Relaxed structures: HfGeO4

Biaxial strain was applied to HfGeO4 in the (100) plane. Positive strain is tensile. Indices refer to the conventional cell of the ordered crystal (Cmmm). The atoms and the rest of the lattice relaxed, so that the only stress is the imposed one.

HfGeO4 (Cmmm), relaxed in HSE06 (VASP):
{"group": "Cmmm", "cell": {"a": 6.473, "b": 6.615, "c": 3.04}, "sites": [["Ge", "2a", 0, 0, 0], ["Hf", "2c", 0, 0.5, 0.5], ["O", "4g", 0.2098, 0.5, 0], ["O", "4j", 0, 0.1839, 0.5]]}

HfGeO4 (Cmmm), relaxed in rev-vdW-DF2 (VASP):
{"group": "Cmmm", "cell": {"a": 6.546, "b": 6.671, "c": 3.073}, "sites": [["Ge", "2a", 0, 0, 0], ["Hf", "2c", 0, 0.5, 0.5], ["O", "4g", 0.2076, 0.5, 0], ["O", "4j", 0, 0.1857, 0.5]]}

HfGeO4 (Cmmm), relaxed in LAK (VASP):
{"group": "Cmmm", "cell": {"a": 6.525, "b": 6.665, "c": 3.069}, "sites": [["Ge", "2a", 0, 0, 0], ["Hf", "2c", 0, 0.5, 0.5], ["O", "4g", 0.2087, 0.5, 0], ["O", "4j", 0, 0.1842, 0.5]]}

HfGeO4 (Cmmm), relaxed in WC (SIESTA):
{"group": "Cmmm", "cell": {"a": 6.519, "b": 6.657, "c": 3.071}, "sites": [["Ge", "2a", 0, 0, 0], ["Hf", "2c", 0, 0.5, 0.5], ["O", "4g", 0.207, 0.5, 0], ["O", "4j", 0, 0.1859, 0.5]]}

HfGeO4 (Cmmm), -1.2% biaxial strain in the (100) plane, relaxed in HSE06 (VASP):
{"group": "Cmmm", "cell": {"a": 6.513, "b": 6.535, "c": 3.003}, "sites": [["Ge", "2a", 0, 0, 0], ["Hf", "2c", 0, 0.5, 0.5], ["O", "4g", 0.2106, 0.5, 0], ["O", "4j", 0, 0.1838, 0.5]]}

HfGeO4 (Cmmm), -1.2% biaxial strain in the (100) plane, relaxed in PBEsol (GPAW):
{"group": "Cmmm", "cell": {"a": 6.572, "b": 6.574, "c": 3.013}, "sites": [["Ge", "2a", 0, 0, 0], ["Hf", "2c", 0, 0.5, 0.5], ["O", "4h", 0.1842, 0, 0.5], ["O", "4i", 0, 0.2893, 0]]}

HfGeO4 (Cmmm), -1.2% biaxial strain in the (100) plane, relaxed in r2SCAN (VASP):
{"group": "Cmmm", "cell": {"a": 6.526, "b": 6.544, "c": 3.008}, "sites": [["Ge", "2a", 0, 0, 0], ["Hf", "2c", 0, 0.5, 0.5], ["O", "4g", 0.2106, 0.5, 0], ["O", "4j", 0, 0.1844, 0.5]]}

HfGeO4 (Cmmm), -1.2% biaxial strain in the (100) plane, relaxed in WC (SIESTA):
{"group": "Cmmm", "cell": {"a": 6.556, "b": 6.577, "c": 3.034}, "sites": [["Ge", "2a", 0, 0, 0], ["Hf", "2c", 0, 0.5, 0.5], ["O", "4g", 0.2079, 0.5, 0], ["O", "4j", 0, 0.1858, 0.5]]}

HfGeO4 (Cmmm), -2.4% biaxial strain in the (100) plane, relaxed in HSE06 (VASP):
{"group": "Cmmm", "cell": {"a": 6.456, "b": 6.553, "c": 2.967}, "sites": [["Ge", "2a", 0, 0, 0], ["Hf", "2c", 0, 0.5, 0.5], ["O", "4h", 0.1838, 0, 0.5], ["O", "4i", 0, 0.2886, 0]]}

HfGeO4 (Cmmm), -2.4% biaxial strain in the (100) plane, relaxed in PBEsol (GPAW):
{"group": "Cmmm", "cell": {"a": 6.493, "b": 6.613, "c": 2.977}, "sites": [["Ge", "2a", 0, 0, 0], ["Hf", "2c", 0, 0.5, 0.5], ["O", "4h", 0.1842, 0, 0.5], ["O", "4i", 0, 0.2884, 0]]}

HfGeO4 (Cmmm), -2.4% biaxial strain in the (100) plane, relaxed in r2SCAN (VASP):
{"group": "Cmmm", "cell": {"a": 6.465, "b": 6.565, "c": 2.971}, "sites": [["Ge", "2a", 0, 0, 0], ["Hf", "2c", 0, 0.5, 0.5], ["O", "4h", 0.1844, 0, 0.5], ["O", "4i", 0, 0.2885, 0]]}

HfGeO4 (Cmmm), -2.4% biaxial strain in the (100) plane, relaxed in WC (SIESTA):
{"group": "Cmmm", "cell": {"a": 6.497, "b": 6.594, "c": 2.997}, "sites": [["Ge", "2a", 0, 0, 0], ["Hf", "2c", 0, 0.5, 0.5], ["O", "4h", 0.1856, 0, 0.5], ["O", "4i", 0, 0.2912, 0]]}

HfGeO4 (Cmmm), -3.6% biaxial strain in the (100) plane, relaxed in HSE06 (VASP):
{"group": "Cmmm", "cell": {"a": 6.377, "b": 6.593, "c": 2.93}, "sites": [["Ge", "2a", 0, 0, 0], ["Hf", "2c", 0, 0.5, 0.5], ["O", "4h", 0.1837, 0, 0.5], ["O", "4i", 0, 0.2878, 0]]}

HfGeO4 (Cmmm), -3.6% biaxial strain in the (100) plane, relaxed in PBEsol (GPAW):
{"group": "Cmmm", "cell": {"a": 6.413, "b": 6.652, "c": 2.94}, "sites": [["Ge", "2a", 0, 0, 0], ["Hf", "2c", 0, 0.5, 0.5], ["O", "4h", 0.1842, 0, 0.5], ["O", "4i", 0, 0.2875, 0]]}

HfGeO4 (Cmmm), -3.6% biaxial strain in the (100) plane, relaxed in r2SCAN (VASP):
{"group": "Cmmm", "cell": {"a": 6.385, "b": 6.604, "c": 2.935}, "sites": [["Ge", "2a", 0, 0, 0], ["Hf", "2c", 0, 0.5, 0.5], ["O", "4h", 0.1843, 0, 0.5], ["O", "4i", 0, 0.2877, 0]]}

HfGeO4 (Cmmm), -3.6% biaxial strain in the (100) plane, relaxed in rev-vdW-DF2 (VASP):
{"group": "Cmmm", "cell": {"a": 6.431, "b": 6.662, "c": 2.962}, "sites": [["Ge", "2a", 0, 0, 0], ["Hf", "2c", 0, 0.5, 0.5], ["O", "4h", 0.1855, 0, 0.5], ["O", "4i", 0, 0.2897, 0]]}

HfGeO4 (Cmmm), -3.6% biaxial strain in the (100) plane, relaxed in LAK (VASP):
{"group": "Cmmm", "cell": {"a": 6.425, "b": 6.642, "c": 2.959}, "sites": [["Ge", "2a", 0, 0, 0], ["Hf", "2c", 0, 0.5, 0.5], ["O", "4h", 0.1844, 0, 0.5], ["O", "4i", 0, 0.2887, 0]]}

HfGeO4 (Cmmm), -3.6% biaxial strain in the (100) plane, relaxed in WC (SIESTA):
{"group": "Cmmm", "cell": {"a": 6.417, "b": 6.633, "c": 2.96}, "sites": [["Ge", "2a", 0, 0, 0], ["Hf", "2c", 0, 0.5, 0.5], ["O", "4h", 0.1855, 0, 0.5], ["O", "4i", 0, 0.2903, 0]]}

HfGeO4 (Cmmm), -3.6% biaxial strain in the (100) plane, other dimensions held, relaxed in HSE06 (VASP):
{"group": "Cmmm", "cell": {"a": 6.377, "b": 6.473, "c": 2.93}, "sites": [["Ge", "2a", 0, 0, 0], ["Hf", "2c", 0, 0.5, 0.5], ["O", "4h", 0.1843, 0, 0.5], ["O", "4i", 0, 0.2871, 0]]}

HfGeO4 (Cmmm), -3.6% biaxial strain in the (100) plane, other dimensions held, relaxed in PBEsol (GPAW):
{"group": "Cmmm", "cell": {"a": 6.413, "b": 6.535, "c": 2.94}, "sites": [["Ge", "2a", 0, 0, 0], ["Hf", "2c", 0, 0.5, 0.5], ["O", "4h", 0.1847, 0, 0.5], ["O", "4i", 0, 0.287, 0]]}

HfGeO4 (Cmmm), -3.6% biaxial strain in the (100) plane, other dimensions held, relaxed in r2SCAN (VASP):
{"group": "Cmmm", "cell": {"a": 6.385, "b": 6.487, "c": 2.935}, "sites": [["Ge", "2a", 0, 0, 0], ["Hf", "2c", 0, 0.5, 0.5], ["O", "4h", 0.1848, 0, 0.5], ["O", "4i", 0, 0.2871, 0]]}

HfGeO4 (Cmmm), -3.6% biaxial strain in the (100) plane, other dimensions held, relaxed in WC (SIESTA):
{"group": "Cmmm", "cell": {"a": 6.417, "b": 6.519, "c": 2.96}, "sites": [["Ge", "2a", 0, 0, 0], ["Hf", "2c", 0, 0.5, 0.5], ["O", "4h", 0.1859, 0, 0.5], ["O", "4i", 0, 0.2895, 0]]}
